Crystal record: Gd2YAg2Al (I4mm)

This crystal was derived from Y3Ag2Al (P4/mmm) by replacing 66.7% of the Y by Gd in an ordered pattern.

How was it computed?
PBEsol: plane-wave DFT (our DFT code), gave the structure
HSE06: hybrid DFT (our DFT code), relaxed for itself

Computing times, on virtual CPUs of a shared AMD EPYC server
Method | k-points | One run
PBEsol (our DFT code) | 6×6×6 | 2.1 min on 2 CPUs
r2SCAN (our DFT code) | 6×6×6 | 4.2 min on 2 CPUs
r2SCAN+SOC (VASP) | 6×6×6 | not given
HSE06 (our DFT code) | 6×6×6 | 3.7 min on 16 CPUs
One run is the wall time to compute the 12-atom cell from scratch, at fixed geometry with those k-points, plus any analysis of its bands, orbitals and charges, which differs between methods.

PBEsol: Without U the 4f levels lie too near the Fermi level. HSE06: An open 4f shell can settle in one of several states, which need not be the lowest. HSE06 tends to make a metal's bands too wide and its moments too large, so a GGA is often nearer to measurement. Bulk Gd2YAg2Al was computed with parallel spins. At its relaxed geometry under PBEsol, the lower of two antiparallel starts ends within 15 meV per magnetic atom, so the true order is left open.

What does the calculation predict?
Property | PBEsol | HSE06
Formation energy (eV/atom) | −0.357 | −0.337
Spin moment per atom (μB) | 2.39 | 2.42
Volume per atom (Å³) | 23.25 | 24.53
Bulk modulus (GPa) | 68 | n/a

It has no band gap in PBEsol. It has none in HSE06 either. SCAN+rVV10 in the program VASP has no result, as it failed a test of convergence.

What is known of its stability?
At 0 K, PBEsol finds no imaginary vibration at the zone centre.

Where are the atoms?
data_Gd2YAg2Al
_symmetry_space_group_name_H-M 'I4mm'
_symmetry_Int_Tables_number 107
_cell_length_a 5.068
_cell_length_b 5.068
_cell_length_c 21.724
_cell_angle_alpha 90
_cell_angle_beta 90
_cell_angle_gamma 90
loop_
_atom_site_label
_atom_site_fract_x
_atom_site_fract_y
_atom_site_fract_z
Al1 0 0.5 0.2507
Gd1 0 0 0.0001
Y1 0 0 0.4998
Gd2 0 0 0.1668
Gd3 0 0 0.668
Gd4 0 0 0.3328
Y2 0 0 0.8336
Ag1 0 0.5 0.084
Ag2 0 0.5 0.4148